Relaxed structures: LaAlO3

The amount of Ce in LaAlO3 was varied, by putting it in place of one La atom in cells of 40 and 20 atoms. In each cell the atoms and the lattice relaxed.

Ce substituting for La in LaAlO3 (Imma), 12.5% Ce, spin-polarized, relaxed in PBEsol (VASP):
{"group": "Fmm2", "cell": {"a": 10.672, "b": 15.058, "c": 10.72}, "sites": [["Al", "8c", 0, 0.1248, 0.8748], ["Al", "8c", 0, 0.1249, 0.3752], ["Al", "16e", 0.2499, 0.1248, 0.625], ["Ce", "4a", 0, 0, 0.6253], ["La", "4a", 0, 0, 0.1255], ["La", "8b", 0.25, 0.25, 0.376], ["La", "8c", 0, 0.2495, 0.6243], ["La", "8d", 0.2499, 0, 0.8744], ["O", "4a", 0, 0, 0.399], ["O", "4a", 0, 0, 0.8978], ["O", "8b", 0.25, 0.25, 0.1476], ["O", "8c", 0, 0.2499, 0.8527], ["O", "8d", 0.2495, 0, 0.6027], ["O", "16e", 0.1243, 0.1129, 0.7493], ["O", "16e", 0.1249, 0.1364, 0.5001], ["O", "16e", 0.1251, 0.1133, 0.2502], ["O", "16e", 0.1252, 0.1365, 0.9998]]}

Ce substituting for La in LaAlO3 (Imma), 25% Ce, spin-polarized, relaxed in PBEsol (VASP):
20
Lattice="5.3314 0 0 0 0 -5.3583 0 7.527 0" pbc="T T T"
Ce 0 5.645 -5.351
O 2.666 1.882 -5.11
O 1.328 3.951 -4.024
O 4.004 3.951 -4.024
O 1.328 7.34 -4.024
O 4.004 7.34 -4.024
O 0 1.882 -2.924
La 2.666 1.882 -2.668
Al 0 3.769 -2.679
La 2.666 5.645 -2.686
Al 0 7.522 -2.679
O 0 5.645 -2.419
O 1.333 0.176 -1.34
O 3.998 0.176 -1.34
O 1.333 3.588 -1.34
O 3.998 3.588 -1.34
O 2.666 5.645 -0.246
La 0 1.882 -0.008
Al 2.666 3.77 0
Al 2.666 7.521 0
